Computed properties of Hf4RuN4 (I4/m)

This crystal was derived from Hf4TiN4 (I4/m) by replacing Ti by Ru.

Method
The geometry is from r2SCAN (VASP, 520 eV cutoff) under symmetry constraints. Values from the machine-learned potential MACE-MPA-0 and BEEF-vdW (VASP) follow a separate relaxation.

Computing times, on virtual CPUs of a shared Intel Xeon server
Method | k-points | One run
r2SCAN (VASP) | 8×8×8 | not given
r2SCAN (GPAW) | 8×8×8 | 7.4 min on 8 CPUs
BEEF-vdW (VASP) | 8×8×8 | not given
HSE06 (VASP) | 4×4×4 | not given
MACE-MPA-0 | n/a | under 1 s on 1 CPU
PBEsol+DMFT (w2dynamics) | 10×10×10 | not given
One run is the wall time to compute the 9-atom cell from scratch, at fixed geometry with those k-points, plus any analysis of its bands, orbitals and charges, which differs between methods. DMFT's k-points and times are for primitive cells, which can have fewer atoms, and one run covers its bands and all the iterations of its loop.

BEEF-vdW is a GGA with nonlocal correlation for dispersion forces, fitted with surface chemistry in mind. The density of states is a broadened average over interpolated bands, and can be 20% or more from the value at the Fermi level itself.

Structure
data_Hf4RuN4
_symmetry_space_group_name_H-M 'I4/m'
_symmetry_Int_Tables_number 87
_cell_length_a 7.054
_cell_length_b 7.054
_cell_length_c 4.453
_cell_angle_alpha 90
_cell_angle_beta 90
_cell_angle_gamma 90
loop_
_atom_site_label
_atom_site_fract_x
_atom_site_fract_y
_atom_site_fract_z
N1 0.3087 0.1026 0
Ru1 0 0 0
Hf1 0.1944 0.3861 0

Properties
Property | r2SCAN | MACE-MPA-0 | BEEF-vdW
Formation energy (eV/atom) | −1.532 | −1.401 | −1.262
Volume per atom (Å³) | 12.31 | 12.48 | 12.58
Density of states at E_F (states/eV per atom) | 0.45 | n/a | 0.50

It has no band gap in r2SCAN, and the states at the Fermi level are mainly Ru d and Hf d. Dynamical mean-field theory (PBEsol+DMFT in w2dynamics; U = 4.8 eV and J = 0.62 eV on Ru d; a static U of 6 eV on N p) describes the paramagnet at 600 K. Such results depend on U and J, and some true Mott insulators stay metals. The paramagnet is a metal whose quasiparticles are damped, so its mass enhancement is rough. It has a mass enhancement of 1.6 and no large unscreened d moment.

Stability
At 0 K, MACE-MPA-0 finds it unstable against strain.